Relaxed structures: Xe

In pure Xe at 3 GPa, every Xe atom was replaced by Ar, Kr or Rn. Each began in the structure of Xe, and the atoms and the lattice relaxed at 3 GPa within its symmetry.

Xe (P63/mmc), at 3 GPa, relaxed in optB86b-vdW (VASP):
{"group": "P6_3/mmc", "cell": {"a": 3.936, "c": 6.428}, "sites": [["Xe", "2c", "1/3", "2/3", 0.25]]}

Xe (P63/mmc), at 3 GPa, relaxed in SCAN+rVV10 (VASP):
{"group": "P6_3/mmc", "cell": {"a": 3.944, "c": 6.46}, "sites": [["Xe", "2c", "1/3", "2/3", 0.25]]}

Ar (P63/mmc), at 3 GPa, relaxed in HSE06+D3 (VASP):
{"group": "P6_3/mmc", "cell": {"a": 3.439, "c": 5.614}, "sites": [["Ar", "2c", "1/3", "2/3", 0.25]]}

Ar (P63/mmc), at 3 GPa, relaxed in rVV10 (our DFT code):
{"group": "P6_3/mmc", "cell": {"a": 3.355, "c": 5.479}, "sites": [["Ar", "2c", "1/3", "2/3", 0.25]]}

Ar (P63/mmc), at 3 GPa, relaxed in r2SCAN+D3(BJ) (our DFT code):
{"group": "P6_3/mmc", "cell": {"a": 3.374, "c": 5.51}, "sites": [["Ar", "2c", "1/3", "2/3", 0.25]]}

Ar (P63/mmc), at 3 GPa, relaxed in optB86b-vdW (VASP):
{"group": "P6_3/mmc", "cell": {"a": 3.367, "c": 5.497}, "sites": [["Ar", "2c", "1/3", "2/3", 0.25]]}

Ar (P63/mmc), at 3 GPa, relaxed in SCAN+rVV10 (VASP):
{"group": "P6_3/mmc", "cell": {"a": 3.332, "c": 5.422}, "sites": [["Ar", "2c", "1/3", "2/3", 0.25]]}

Kr (P63/mmc), at 3 GPa, relaxed in HSE06+D3 (VASP):
{"group": "P6_3/mmc", "cell": {"a": 3.689, "c": 6.024}, "sites": [["Kr", "2c", "1/3", "2/3", 0.25]]}

Kr (P63/mmc), at 3 GPa, relaxed in rVV10 (our DFT code):
{"group": "P6_3/mmc", "cell": {"a": 3.605, "c": 5.888}, "sites": [["Kr", "2c", "1/3", "2/3", 0.25]]}

Kr (P63/mmc), at 3 GPa, relaxed in r2SCAN+D3(BJ) (our DFT code):
{"group": "P6_3/mmc", "cell": {"a": 3.628, "c": 5.926}, "sites": [["Kr", "2c", "1/3", "2/3", 0.25]]}

Kr (P63/mmc), at 3 GPa, relaxed in optB86b-vdW (VASP):
{"group": "P6_3/mmc", "cell": {"a": 3.619, "c": 5.909}, "sites": [["Kr", "2c", "1/3", "2/3", 0.25]]}

Kr (P63/mmc), at 3 GPa, relaxed in SCAN+rVV10 (VASP):
{"group": "P6_3/mmc", "cell": {"a": 3.603, "c": 5.887}, "sites": [["Kr", "2c", "1/3", "2/3", 0.25]]}

Rn (P63/mmc), at 3 GPa, relaxed in HSE06+D3 (VASP):
{"group": "P6_3/mmc", "cell": {"a": 4.113, "c": 6.718}, "sites": [["Rn", "2c", "1/3", "2/3", 0.25]]}

Rn (P63/mmc), at 3 GPa, relaxed in rVV10 (our DFT code):
{"group": "P6_3/mmc", "cell": {"a": 4.057, "c": 6.629}, "sites": [["Rn", "2c", "1/3", "2/3", 0.25]]}

Rn (P63/mmc), at 3 GPa, relaxed in r2SCAN+D3(BJ) (our DFT code):
{"group": "P6_3/mmc", "cell": {"a": 4.088, "c": 6.68}, "sites": [["Rn", "2c", "1/3", "2/3", 0.25]]}

Rn (P63/mmc), at 3 GPa, relaxed in optB86b-vdW (VASP):
{"group": "P6_3/mmc", "cell": {"a": 4.052, "c": 6.618}, "sites": [["Rn", "2c", "1/3", "2/3", 0.25]]}

Rn (P63/mmc), at 3 GPa, relaxed in SCAN+rVV10 (VASP):
{"group": "P6_3/mmc", "cell": {"a": 4.063, "c": 6.642}, "sites": [["Rn", "2c", "1/3", "2/3", 0.25]]}
